Crystal record: ScIn2AlN4 (Cmmm)

This crystal was modelled from ScIn2GaN4 (Cmmm; itself made from ScN by substitution) by replacing Ga by Al.

Structure relaxed by PBE in the program Quantum ESPRESSO. Also run on that structure: r2SCAN (VASP). Relaxed separately: the machine-learned potential PET-OMat-S.

Computing times, on virtual CPUs of a shared server
Method | k-points | One run
PBE (Quantum ESPRESSO) | 5×5×6 | 6.1 min on 8 CPUs
r2SCAN (VASP) | 5×5×6 | not given
PET-OMat-S | n/a | under 1 s on 1 CPU
One run is the wall time to compute the 16-atom cell from scratch, at fixed geometry with those k-points, plus any analysis of its bands, orbitals and charges, which differs between methods.

A machine-learned potential finds that this structure, once disturbed, distorts and gains at least 25 meV per atom. A review of the runs doubts the formation energy, as the cell's symmetry or starting geometry may have kept it from a lower structure.

The crystal is orthorhombic, Cmmm (No. 65), with a = 6.439 Å, b = 12.817 Å, c = 4.554 Å. Its sites are N 4j (0, 0.1262, 1/2), 4e (1/4, 1/4, 0), 4g (0.224, 0, 0), 4j (0, 0.3767, 1/2); Sc 4i (0, 0.3686, 0); Al 4i (0, 0.1152, 0); In 4h (0.248, 0, 1/2), 4f (1/4, 1/4, 1/2). Sc has 6 N at 2.21 to 2.45 Å; Al has 6 N at 2.06 to 2.36 Å; In has 6 N at 2.26 to 2.29 Å.

At 0 K, PET-OMat-S finds it unstable, with imaginary vibration at the zone centre (down to 241i cm⁻¹).

Property | PBE | PET-OMat-S | r2SCAN
Band gap (eV) | 0.81 | n/a | 1.31
Formation energy (eV/atom) | −0.452 | −0.514 | n/a
Volume per atom (Å³) | 11.75 | 11.73 | n/a

In PBE the gap is nearly direct; the valence edge is mainly N p; the conduction edge is mainly In s and N s.